Relaxed structures: Y2NbVO8

In Y2NbVO8, every Y atom was replaced by Sc or Lu. Each began in the structure of Y2NbVO8, and the atoms and the lattice relaxed within its symmetry.

Sc2NbVO8 (I-4m2), unstable to distortion according to a learned potential, relaxed in PBEsol (GPAW):
{"group": "I-4m2", "cell": {"a": 6.815, "c": 6.285}, "sites": [["Nb", "2b", 0, 0, 0.5], ["O", "8i", 0, 0.2004, 0.308], ["O", "8i", 0, 0.305, 0.9206], ["Sc", "2a", 0, 0, 0], ["Sc", "2c", 0, 0.5, 0.25], ["V", "2d", 0, 0.5, 0.75]]}

Sc2NbVO8 (I-4m2), unstable to distortion according to a learned potential, relaxed in r2SCAN (VASP):
{"group": "I-4m2", "cell": {"a": 6.845, "c": 6.356}, "sites": [["Nb", "2b", 0, 0, 0.5], ["O", "8i", 0, 0.2004, 0.692], ["O", "8i", 0, 0.3058, 0.0805], ["Sc", "2a", 0, 0, 0], ["Sc", "2d", 0, 0.5, 0.75], ["V", "2c", 0, 0.5, 0.25]]}

Lu2NbVO8 (I-4m2), relaxed in PBEsol (GPAW):
{"group": "I-4m2", "cell": {"a": 7.068, "c": 6.361}, "sites": [["Lu", "2a", 0, 0, 0], ["Lu", "2c", 0, 0.5, 0.25], ["Nb", "2b", 0, 0, 0.5], ["O", "8i", 0, 0.1934, 0.3098], ["O", "8i", 0, 0.3125, 0.9201], ["V", "2d", 0, 0.5, 0.75]]}

Lu2NbVO8 (I-4m2), relaxed in r2SCAN (VASP):
{"group": "I-4m2", "cell": {"a": 7.095, "c": 6.421}, "sites": [["Lu", "2a", 0, 0, 0], ["Lu", "2d", 0, 0.5, 0.75], ["Nb", "2b", 0, 0, 0.5], ["O", "8i", 0, 0.1933, 0.6906], ["O", "8i", 0, 0.3131, 0.0807], ["V", "2c", 0, 0.5, 0.25]]}

Sc2NbVO8 (I-4m2), held on the lattice of Y2NbVO8, relaxed in HSE06 (VASP):
{"group": "I-4m2", "cell": {"a": 7.178, "c": 6.461}, "sites": [["Nb", "2b", 0, 0, 0.5], ["O", "8i", 0, 0.1946, 0.3112], ["O", "8i", 0, 0.3134, 0.9174], ["Sc", "2a", 0, 0, 0], ["Sc", "2c", 0, 0.5, 0.25], ["V", "2d", 0, 0.5, 0.75]]}

Sc2NbVO8 (I-4m2), held on the lattice of Y2NbVO8, relaxed in PBEsol (GPAW):
{"group": "I-4m2", "cell": {"a": 7.151, "c": 6.411}, "sites": [["Nb", "2b", 0, 0, 0.5], ["O", "8i", 0, 0.1957, 0.3105], ["O", "8i", 0, 0.3112, 0.9198], ["Sc", "2a", 0, 0, 0], ["Sc", "2c", 0, 0.5, 0.25], ["V", "2d", 0, 0.5, 0.75]]}

Sc2NbVO8 (I-4m2), held on the lattice of Y2NbVO8, relaxed in r2SCAN (VASP):
{"group": "I-4m2", "cell": {"a": 7.188, "c": 6.483}, "sites": [["Nb", "2b", 0, 0, 0.5], ["O", "8i", 0, 0.1956, 0.3107], ["O", "8i", 0, 0.3121, 0.9184], ["Sc", "2a", 0, 0, 0], ["Sc", "2c", 0, 0.5, 0.25], ["V", "2d", 0, 0.5, 0.75]]}
